Relaxed structures: Gd2O3

In Gd2O3, one O atom in 24 was replaced by N or Cl. All runs used one cell of 40 atoms, in which the atoms and the lattice relaxed.

N substituting for O in Gd2O3 (Ia-3), 1 in 24, spin-polarized, relaxed in PBEsol (doubtful):
40
Lattice="-5.3559 5.3441 5.3773 5.3566 -5.3337 5.3676 5.3769 5.3547 -5.3669" pbc="T T T"
Gd 5.044 5.358 -2.674
O 6.544 1.583 -1.29
O 4.202 3.738 -1.299
O 1.619 1.297 -1.184
O 3.751 6.64 -1.18
Gd 8.067 0.364 0.017
Gd 2.688 5.014 0.002
Gd 5.372 2.686 0.343
Gd 0.02 8.024 0.342
O 3.747 1.308 1.175
O 1.629 6.647 1.185
O -1.158 1.618 1.309
O 1.186 3.745 1.279
O 1.292 -1.166 1.617
O 6.662 1.198 1.628
O 4.088 4.189 1.603
O -1.269 6.506 1.621
Gd 8.041 -2.652 2.679
Gd 5.027 0.009 2.679
Gd 2.689 2.688 2.683
Gd 0.343 5.331 2.695
Gd 2.696 8.023 2.695
O 6.661 -1.156 3.746
O 1.301 1.19 3.769
O -1.304 4.186 3.767
O 4.096 6.545 3.766
O 4.199 1.619 4.074
O 6.548 3.761 4.082
O 3.745 -1.279 4.188
N 1.629 4.069 4.207
Gd 5.364 -2.656 5.026
Gd -0.019 2.67 5.05
Gd 2.689 0.349 5.372
Gd -2.683 5.016 5.378
O 1.612 -1.282 6.54
O 3.781 4.077 6.569
O 1.187 1.614 6.676
O -1.186 3.742 6.681
Gd 2.675 -2.659 8.057
Gd 0.333 0.011 8.056

Cl substituting for O in Gd2O3 (Ia-3), 1 in 24, spin-polarized, relaxed in PBEsol:
40
Lattice="-5.3446 5.4222 5.4153 5.3513 -5.3485 5.3482 5.4298 5.4337 -5.3417" pbc="T T T"
Gd 5.101 5.411 -2.627
O 6.611 1.616 -1.279
O 4.227 3.802 -1.268
O 1.651 1.345 -1.177
O 3.698 6.693 -1.205
Gd 2.737 5.113 0.084
Gd 8.239 0.671 0.161
Gd 5.445 2.779 0.34
Gd 0.033 8.195 0.337
O 3.842 1.28 1.086
O 1.6 6.781 1.211
O -1.091 1.728 1.366
O 1.191 3.854 1.369
O 1.285 -1.171 1.568
O -1.256 6.67 1.632
O 6.727 1.337 1.688
O 4.104 4.15 1.687
Gd 2.724 2.526 2.49
Gd 8.049 -2.603 2.663
Gd 5.084 0.029 2.673
Gd 0.313 5.528 2.674
Gd 2.767 8.162 2.714
O 6.697 -1.107 3.766
O 1.271 1.188 3.77
O -1.231 4.207 3.809
O 4.216 1.668 4.026
O 6.601 3.923 4.095
O 3.772 -1.237 4.169
Cl 1.823 4.009 4.505
Gd 5.414 -2.582 5.014
Gd -0.238 2.486 5.196
Gd 2.696 0.414 5.359
Gd -2.66 5.087 5.367
O 1.608 -1.228 6.513
O 3.837 4.284 6.615
O 1.233 1.677 6.704
O -1.172 3.837 6.715
Gd 0.272 0.089 8.031
Gd 2.666 -2.56 8.069
O -1.235 1.318 9.217
